Relaxed structures: PbSi4C5

One point defect at a time was put into PbSi4C5: C vacancy (4-fold site); Si vacancy; Si interstitial. The perfect cell has 30 atoms. Its lattice was held, and the atoms relaxed.

A neutral C vacancy (4-fold site) in PbSi4C5 (I-4), 30-atom cell, spin-polarized, relaxed in PBEsol (VASP):
{"group": "I-4", "cell": {"a": 7.132, "c": 13.607}, "sites": [["C", "4f", 0, 0.5, 0.583], ["C", "8g", 0.1092, 0.2246, 0.7376], ["C", "8g", 0.1143, 0.2284, 0.4013], ["C", "8g", 0.1174, 0.2233, 0.0694], ["Pb", "2b", 0, 0, 0.5], ["Pb", "4e", 0, 0, 0.1657], ["Si", "8g", 0.0965, 0.6919, 0.0018], ["Si", "8g", 0.1008, 0.6918, 0.6676], ["Si", "8g", 0.1028, 0.6976, 0.3324]]}

A neutral Si vacancy in PbSi4C5 (I-4), 30-atom cell, spin-polarized, relaxed in PBEsol (VASP):
29
Lattice="-7.1319 0 0 0 -7.1319 0 -3.566 3.566 6.8036" pbc="T T T"
Si -0.755 -4.928 0.009
Pb -3.621 -3.609 0.001
Si -2.178 -0.722 0.015
C -1.611 -6.319 0.956
C -5.538 -0.996 1.05
C -7.151 -3.574 1.152
C -2.726 -1.99 1.302
C -4.348 -5.004 1.475
Pb -7.09 0.013 2.21
Si -2.863 -5.747 2.258
Si -5.78 -4.238 2.32
Si -1.378 -2.857 2.288
Si -4.203 -1.375 2.262
C -1.96 -4.38 3.232
C -5.157 -2.715 3.235
C -3.568 0.02 3.387
C -7.952 -1.576 3.572
C -6.315 1.582 3.575
Si -6.441 -2.175 4.527
Si -9.318 -0.674 4.515
Si -4.95 0.703 4.549
Si -7.841 2.16 4.514
Pb -3.526 -3.566 4.577
C -6.964 -3.694 5.535
C -5.575 -0.802 5.496
C -8.726 0.815 5.473
C -10.065 -1.839 5.727
C -4.364 1.954 5.851
Si -9.99 1.34 6.77

A neutral Si interstitial in PbSi4C5 (I-4), 30-atom cell, relaxed in PBEsol (VASP):
31
Lattice="-7.1319 0 0 0 -7.1319 0 -3.566 3.566 6.8036" pbc="T T T"
Si -2.174 -0.616 0.032
Si -0.671 -4.891 0.089
Pb -3.712 -3.487 0.219
C -5.561 -0.836 0.917
C -1.459 -6.295 1.014
C -7.346 -3.286 1.006
C -4.113 -5.644 1.28
C -2.741 -1.783 1.376
Si -5.75 -3.179 1.887
Si -2.672 -5.796 2.329
Si -1.457 -2.752 2.298
Si -4.203 -1.091 2.277
Pb -7.154 -0.154 2.268
Si -5.355 -5.152 2.462
C -1.926 -4.312 3.207
C -5.171 -2.284 3.358
C -3.509 0.109 3.552
C -7.986 -1.588 3.671
C -6.342 1.291 3.756
Pb -3.606 -3.453 4.461
Si -7.799 2.196 4.506
Si -9.296 -0.653 4.636
Si -6.461 -2.057 4.66
Si -4.937 0.628 4.742
C -8.727 0.899 5.459
C -7.088 -3.571 5.619
C -5.593 -0.791 5.734
C -4.426 2.112 5.783
C -9.856 -1.926 5.911
Si -10.051 1.511 6.635
Si -8.484 -2.95 6.73
